Relaxed structures: SnGe6C

In SnGe6C, one Sn atom in 4 was replaced by In or Sb. All runs used one cell of 32 atoms, in which the atoms and the lattice relaxed.

SnGe6C (P3m1), relaxed in r2SCAN+D3(BJ) (VASP):
{"group": "P3m1", "cell": {"a": 3.884, "c": 12.812}, "sites": [["C", "1a", 0, 0, 0.9193], ["Ge", "1a", 0, 0, 0.0756], ["Ge", "1a", 0, 0, 0.403], ["Ge", "1a", 0, 0, 0.5932], ["Ge", "1b", "1/3", "2/3", 0.1445], ["Ge", "1b", "1/3", "2/3", 0.3355], ["Ge", "1c", "2/3", "1/3", 0.6609], ["Sn", "1c", "2/3", "1/3", 0.8679]]}

In substituting for Sn in SnGe6C (P3m1), 1 in 4, relaxed in PBEsol (GPAW):
{"group": "P3m1", "cell": {"a": 7.756, "c": 12.941}, "sites": [["C", "1c", "2/3", "1/3", 0.0825], ["C", "3d", 0.1695, 0.3389, 0.0812], ["Ge", "1a", 0, 0, 0.3319], ["Ge", "1b", "1/3", "2/3", 0.6639], ["Ge", "1b", "1/3", "2/3", 0.8516], ["Ge", "1c", "2/3", "1/3", 0.4054], ["Ge", "1c", "2/3", "1/3", 0.5951], ["Ge", "1c", "2/3", "1/3", 0.9285], ["Ge", "3d", 0.0024, 0.5012, 0.3378], ["Ge", "3d", 0.1643, 0.3286, 0.4072], ["Ge", "3d", 0.1663, 0.3327, 0.5957], ["Ge", "3d", 0.1683, 0.3366, 0.9284], ["Ge", "3d", 0.3327, 0.1664, 0.8561], ["Ge", "3d", 0.3338, 0.1669, 0.6664], ["In", "1a", 0, 0, 0.1281], ["Sn", "3d", 0.0047, 0.5023, 0.1314]]}

In substituting for Sn in SnGe6C (P3m1), 1 in 4, relaxed in r2SCAN+D3(BJ) (VASP):
{"group": "P3m1", "cell": {"a": 7.741, "c": 12.881}, "sites": [["C", "1c", "2/3", "1/3", 0.0818], ["C", "3d", 0.1696, 0.3391, 0.0804], ["Ge", "1a", 0, 0, 0.3342], ["Ge", "1b", "1/3", "2/3", 0.6638], ["Ge", "1b", "1/3", "2/3", 0.8514], ["Ge", "1c", "2/3", "1/3", 0.4059], ["Ge", "1c", "2/3", "1/3", 0.5956], ["Ge", "1c", "2/3", "1/3", 0.9273], ["Ge", "3d", 0.0019, 0.501, 0.3388], ["Ge", "3d", 0.1647, 0.3295, 0.4075], ["Ge", "3d", 0.1665, 0.333, 0.596], ["Ge", "3d", 0.1682, 0.3363, 0.9274], ["Ge", "3d", 0.3327, 0.1664, 0.8555], ["Ge", "3d", 0.3336, 0.1668, 0.6658], ["In", "1a", 0, 0, 0.1296], ["Sn", "3d", 0.0048, 0.5024, 0.132]]}

Sb substituting for Sn in SnGe6C (P3m1), 1 in 4, relaxed in PBEsol (GPAW):
{"group": "P3m1", "cell": {"a": 7.825, "c": 12.8}, "sites": [["C", "1c", "2/3", "1/3", 0.0817], ["C", "3d", 0.1699, 0.3398, 0.0825], ["Ge", "1a", 0, 0, 0.3375], ["Ge", "1b", "1/3", "2/3", 0.6639], ["Ge", "1b", "1/3", "2/3", 0.857], ["Ge", "1c", "2/3", "1/3", 0.4076], ["Ge", "1c", "2/3", "1/3", 0.5984], ["Ge", "1c", "2/3", "1/3", 0.9253], ["Ge", "3d", 0.1663, 0.3325, 0.5964], ["Ge", "3d", 0.1667, 0.3335, 0.9255], ["Ge", "3d", 0.1673, 0.3345, 0.4048], ["Ge", "3d", 0.3327, 0.1664, 0.6649], ["Ge", "3d", 0.3331, 0.1665, 0.857], ["Ge", "3d", 0.5008, 0.0016, 0.3381], ["Sb", "1a", 0, 0, 0.1262], ["Sn", "3d", 0.0004, 0.5002, 0.1316]]}

Sb substituting for Sn in SnGe6C (P3m1), 1 in 4, relaxed in r2SCAN+D3(BJ) (VASP):
{"group": "P3m1", "cell": {"a": 7.808, "c": 12.755}, "sites": [["C", "1c", "2/3", "1/3", 0.081], ["C", "3d", 0.17, 0.3401, 0.0818], ["Ge", "1a", 0, 0, 0.3389], ["Ge", "1b", "1/3", "2/3", 0.6634], ["Ge", "1b", "1/3", "2/3", 0.8564], ["Ge", "1c", "2/3", "1/3", 0.4079], ["Ge", "1c", "2/3", "1/3", 0.5986], ["Ge", "1c", "2/3", "1/3", 0.9241], ["Ge", "3d", 0.1663, 0.3325, 0.5968], ["Ge", "3d", 0.1668, 0.3336, 0.9242], ["Ge", "3d", 0.1673, 0.3345, 0.4054], ["Ge", "3d", 0.3329, 0.1664, 0.6645], ["Ge", "3d", 0.3331, 0.1666, 0.8565], ["Ge", "3d", 0.5008, 0.0016, 0.3392], ["Sb", "1a", 0, 0, 0.1271], ["Sn", "3d", 0.0002, 0.5001, 0.1323]]}
